HgCu3S3Te (R3m)

This crystal was built from HgZn3S3Te (R3m; itself made from ZnS by substitution) by replacing Zn by Cu.

How was it computed?
The geometry is from r2SCAN (our DFT code, 500 eV cutoff) under symmetry constraints. Single-point runs followed with the hybrid HSE06 (our DFT code). Values from PBEsol (our DFT code) and the machine-learned potential SevenNet-l3i5 follow a separate relaxation.

Computing times, on virtual CPUs of a shared Intel Xeon server
Method | k-points | One run
r2SCAN (our DFT code) | 11×11×11 | 4.5 min on 4 CPUs
r2SCAN (VASP) | 11×11×11 | not given
PBEsol (our DFT code) | 11×11×11 | 2.6 min on 4 CPUs
HSE06 (our DFT code) | 10×10×10 | 4.3 min on 16 CPUs
SevenNet-l3i5 | n/a | under 1 s on 1 CPU
One run is the wall time to compute the 8-atom cell from scratch, at fixed geometry with those k-points, plus any analysis of its bands, orbitals and charges, which differs between methods.

The formation energy's elemental references include the S8 molecule. HSE06 tends to make a metal's bands too wide and its moments too large, so a GGA is often nearer to measurement. The density of states is a broadened average over interpolated bands, and can be 20% or more from the value at the Fermi level itself.

What does the calculation predict?
Property | Method and value
Formation energy (eV/atom) | r2SCAN gives −0.181, PBEsol gives −0.136, SevenNet-l3i5 gives −0.110
Volume per atom (Å³) | r2SCAN gives 20.48, PBEsol gives 19.86, SevenNet-l3i5 gives 20.86
Bulk modulus (GPa) | SevenNet-l3i5 gives 70
Density of states at E_F (states/eV per atom) | r2SCAN gives 0.76, HSE06 gives 0.61, PBEsol gives 0.72

It has no band gap in r2SCAN, and the states at the Fermi level are mainly S p and Cu d. It has none in HSE06 either.

What is known of its stability?
At 0 K, SevenNet-l3i5 finds no imaginary vibration in a supercell of 32 atoms.

Where are the atoms?
data_HgCu3S3Te
_symmetry_space_group_name_H-M 'R3m'
_symmetry_Int_Tables_number 160
_cell_length_a 3.764
_cell_length_b 3.764
_cell_length_c 40.064
_cell_angle_alpha 90
_cell_angle_beta 90
_cell_angle_gamma 120
loop_
_atom_site_label
_atom_site_fract_x
_atom_site_fract_y
_atom_site_fract_z
S1 0 0 0.1746
S2 0 0 0.4354
S3 0 0 0.696
Cu1 0 0 0.0155
Cu2 0 0 0.4914
Cu3 0 0 0.7526
Te1 0 0 0.9496
Hg1 0 0 0.235